Relaxed structures: Ba2Rh

One point defect at a time was put into Ba2Rh: Rh interstitial; H interstitial. The perfect cell has 36 atoms. Its lattice was held, and the atoms relaxed.

A neutral Rh interstitial in Ba2Rh (P-3m1), 36-atom cell, relaxed in r2SCAN (doubtful: the result may have an error that comes from the set-up or the analysis):
37
Lattice="4.5388 -7.8615 0 4.5388 7.8615 0 0 0 21.592" pbc="T T T"
Ba 4.54 -4.384 1.489
Ba 2.269 -0.452 1.475
Ba 6.808 -0.449 1.492
Ba 4.538 3.478 1.489
Ba 6.808 2.261 5.699
Ba 4.528 -1.663 5.759
Ba 2.269 2.251 5.76
Ba 4.55 6.198 5.759
Rh 4.567 -4.271 7.188
Rh 6.808 -0.392 7.188
Rh 4.51 3.59 7.188
Rh 2.269 -0.358 7.815
Ba 6.808 -2.979 8.743
Ba 4.532 -6.905 8.962
Ba 2.269 -2.985 8.963
Ba 4.546 0.956 8.962
Rh 2.269 -0.356 10.722
Ba 4.547 -1.673 12.454
Ba 2.269 2.272 12.453
Ba 4.531 6.188 12.454
Ba 6.808 2.262 12.673
Rh 2.269 -0.357 13.619
Rh 4.511 -4.304 14.215
Rh 6.808 -0.324 14.217
Rh 4.567 3.558 14.215
Ba 4.553 -6.92 15.652
Ba 2.269 -2.967 15.654
Ba 6.808 -2.983 15.72
Ba 4.525 0.941 15.652
Ba 4.536 -1.762 19.903
Ba 2.269 2.166 19.901
Ba 6.808 2.166 19.889
Ba 4.542 6.1 19.903
Rh 4.532 -7.005 21.478
Rh 2.269 -3.087 21.478
Rh 6.808 -3.077 21.473
Rh 4.546 0.856 21.478

A neutral Rh interstitial in Ba2Rh (P-3m1), 36-atom cell, relaxed in PBEsol (doubtful: the result may have an error that comes from the set-up or the analysis):
37
Lattice="4.4221 -7.6594 0 4.4221 7.6594 0 0 0 20.912" pbc="T T T"
Ba 4.423 -4.316 1.499
Ba 2.211 -0.485 1.482
Ba 6.633 -0.482 1.505
Ba 4.422 3.343 1.499
Ba 6.633 2.222 5.406
Ba 4.39 -1.588 5.486
Ba 2.211 2.19 5.489
Ba 4.454 6.072 5.486
Rh 4.435 -4.146 6.914
Rh 6.633 -0.346 6.912
Rh 4.41 3.513 6.914
Rh 2.211 -0.327 7.48
Ba 6.633 -2.881 8.468
Ba 4.391 -6.692 8.682
Ba 2.211 -2.912 8.684
Ba 4.453 0.967 8.682
Rh 2.211 -0.322 10.381
Ba 4.45 -1.619 12.053
Ba 2.211 2.262 12.05
Ba 4.394 6.041 12.053
Ba 6.633 2.225 12.263
Rh 2.211 -0.322 13.279
Rh 4.407 -4.162 13.802
Rh 6.633 -0.307 13.806
Rh 4.437 3.498 13.802
Ba 4.454 -6.732 15.248
Ba 2.211 -2.85 15.25
Ba 4.391 0.928 15.248
Ba 6.633 -2.887 15.328
Ba 4.421 -1.763 19.236
Ba 2.211 2.068 19.235
Ba 6.633 2.065 19.215
Ba 4.423 5.896 19.236
Rh 4.415 -6.875 20.806
Rh 2.211 -3.057 20.806
Rh 6.633 -3.046 20.814
Rh 4.43 0.784 20.806

A neutral H interstitial in Ba2Rh (P-3m1), 36-atom cell, relaxed in r2SCAN:
{"group": "C2", "cell": {"a": 15.723, "b": 9.078, "c": 21.592, "beta": 90.0}, "sites": [["Ba", "4c", 0.0002, 0.9925, 0.2707], ["Ba", "4c", 0.0005, 0.4949, 0.2707], ["Ba", "4c", 0.0836, 0.2437, 0.4148], ["Ba", "4c", 0.0847, 0.7437, 0.4162], ["Ba", "4c", 0.0849, 0.7523, 0.074], ["Ba", "4c", 0.1002, 0.2388, 0.0865], ["Ba", "4c", 0.1585, 0.4832, 0.9295], ["Ba", "4c", 0.1609, 0.0119, 0.9268], ["Ba", "4c", 0.1664, 0.9948, 0.5842], ["Ba", "4c", 0.1664, 0.4924, 0.5842], ["Ba", "4c", 0.2476, 0.7436, 0.7294], ["Ba", "4c", 0.2498, 0.7439, 0.269], ["H", "2a", 0, 0.5698, 0], ["Rh", "2a", 0, 0.0643, 0], ["Rh", "2a", 0, 0.3875, 0], ["Rh", "4c", 0.0825, 0.7435, 0.6503], ["Rh", "4c", 0.0833, 0.2436, 0.6547], ["Rh", "4c", 0.1671, 0.4939, 0.347], ["Rh", "4c", 0.1673, 0.9937, 0.3456], ["Rh", "4c", 0.2276, 0.7456, 0.002]]}

A neutral H interstitial in Ba2Rh (P-3m1), 36-atom cell, relaxed in PBEsol:
{"group": "C2", "cell": {"a": 15.319, "b": 8.844, "c": 20.912, "beta": 90.0}, "sites": [["Ba", "4c", 0.0007, 0.9922, 0.2651], ["Ba", "4c", 0.0012, 0.4945, 0.2648], ["Ba", "4c", 0.0827, 0.7553, 0.0756], ["Ba", "4c", 0.084, 0.2431, 0.414], ["Ba", "4c", 0.0856, 0.743, 0.4158], ["Ba", "4c", 0.1024, 0.2404, 0.089], ["Ba", "4c", 0.1588, 0.4848, 0.9275], ["Ba", "4c", 0.1611, 0.0147, 0.9246], ["Ba", "4c", 0.1657, 0.9943, 0.5848], ["Ba", "4c", 0.1658, 0.4916, 0.5848], ["Ba", "4c", 0.2462, 0.7429, 0.7348], ["Ba", "4c", 0.2499, 0.2432, 0.7367], ["H", "2a", 0, 0.5722, 0], ["Rh", "2a", 0, 0.0582, 0], ["Rh", "2a", 0, 0.3851, 0], ["Rh", "4c", 0.0812, 0.7426, 0.6559], ["Rh", "4c", 0.0829, 0.243, 0.66], ["Rh", "4c", 0.1681, 0.4933, 0.3414], ["Rh", "4c", 0.1681, 0.9927, 0.3407], ["Rh", "4c", 0.23, 0.7475, 0.0004]]}
